Computed properties of AuHg3O2 (Pmma)

AuHg3O2 was modelled from InCu3O2 (Pmma; itself made from Cu2O by substitution) by replacing Cu by Hg, then replacing In by Tl, then replacing Tl by Au.

Quantum ESPRESSO relaxed the cell in PBE+D3(BJ), with GBRV 1.5 ultrasoft PBE pseudopotentials, cutoffs of 45 Ry for the orbitals and 360 Ry for the density, and Gaussian smearing of 0.1 eV.

Computing times, on virtual CPUs of a shared server
Method | k-points | One run
PBE+D3(BJ) (Quantum ESPRESSO) | 4×5×5 | 2.3 min on 6 CPUs
r2SCAN+rVV10 (VASP) | 4×5×5 | not given
One run is the wall time to compute the 12-atom cell from scratch, at fixed geometry with those k-points, plus any analysis of its bands, orbitals and charges, which differs between methods.

The cell's proportions changed by 41% as it relaxed. A machine-learned potential finds that this structure, once disturbed, distorts and gains at least 7 meV per atom. The density of states is a broadened average over interpolated bands, and can be 20% or more from the value at the Fermi level itself.

Formation energy (eV/atom): PBE+D3(BJ) gives −0.062
Volume per atom (Å³): PBE+D3(BJ) gives 18.81
Density of states within 0.4 eV of E_F (states/eV per atom): PBE+D3(BJ) gives 0.34

It has no band gap in PBE+D3(BJ).

The crystal is orthorhombic (Pmma). Its primitive cell in JSON:
{"lattice_angstrom": [[6.557, 0.0, 0.0], [0.0, 6.9688, 0.0], [0.0, 0.0, 4.9404]], "species": ["O", "O", "O", "O", "Hg", "Hg", "Hg", "Hg", "Hg", "Hg", "Au", "Au"], "fractional": [[0.75, 0.5, 0.7693], [0.75, 0.0, 0.7507], [0.25, 0.0, 0.2493], [0.25, 0.5, 0.2307], [0.5, 0.5, 0.5], [0.75, 0.7597, 0.1119], [0.0, 0.5, 0.5], [0.75, 0.2403, 0.1119], [0.25, 0.2403, 0.8881], [0.25, 0.7597, 0.8881], [0.0, 0.0, 0.5], [0.5, 0.0, 0.5]]}